Crystal record: Au3Sn (Pm-3m)

Au3Sn was built from Au3Cd (Pm-3m) by replacing Cd by Zn, then replacing Zn by Sn.

The geometry is from PBEsol (VASP, 450 eV cutoff) under symmetry constraints. Values from the machine-learned potential PET-OMat-S and r2SCAN (VASP) follow a separate relaxation.

Computing times, on virtual CPUs of a shared server
Method | k-points | One run
PBEsol (VASP) | 9×9×9 | 17 s on 1 CPU
r2SCAN (VASP) | 9×9×9 | 99 s on 1 CPU
PET-OMat-S | n/a | under 1 s on 1 CPU
One run is the wall time to compute the 4-atom cell from scratch, at fixed geometry with those k-points, plus any analysis of its bands, orbitals and charges, which differs between methods.

A machine-learned potential finds that this structure, once disturbed, distorts and gains at least 57 meV per atom. The density of states is a broadened average over interpolated bands, and can be 20% or more from the value at the Fermi level itself. The Fermi velocity is from interpolated bands, which at times puts it 10 to 20% too low.

{"space_group": "Pm-3m (No. 221)", "abc_angstrom": [4.2, 4.2, 4.2], "angles": [90, 90, 90], "sites": [["Sn", "1a", 0, 0, 0], ["Au", "3c", 0, 0.5, 0.5]]}

At 0 K, PBEsol finds no imaginary vibration at the zone centre, though PET-OMat-S finds almost no stiffness against one strain.

Formation energy (eV/atom): PBEsol gives −0.033, PET-OMat-S gives −0.022, r2SCAN gives 0.023
Volume per atom (Å³): PBEsol gives 18.52, PET-OMat-S gives 19.79, r2SCAN gives 19.02
Bulk modulus (GPa): PBEsol gives 128
Density of states at E_F (states/eV per atom): PBEsol gives 0.36, r2SCAN gives 0.34
Shear modulus (GPa): PBEsol gives 6
Debye temperature from elasticity (K): PBEsol gives 77
Highest phonon at Γ (cm⁻¹): PBEsol gives 126, PET-OMat-S gives 105
Mean Fermi velocity (10⁵ m/s): PBEsol gives 8.6, r2SCAN gives 9.3

It has no band gap in PBEsol. In GPAW, PBEsol gives a Debye temperature from elasticity of 95 K. With 12×12×12 k-points in place of 9×9×9, PBEsol gives a mean Fermi velocity of 9.4 × 10⁵ m/s. Local-orbital LDA in the program SIESTA disagrees on the Debye temperature from elasticity, giving 127 K.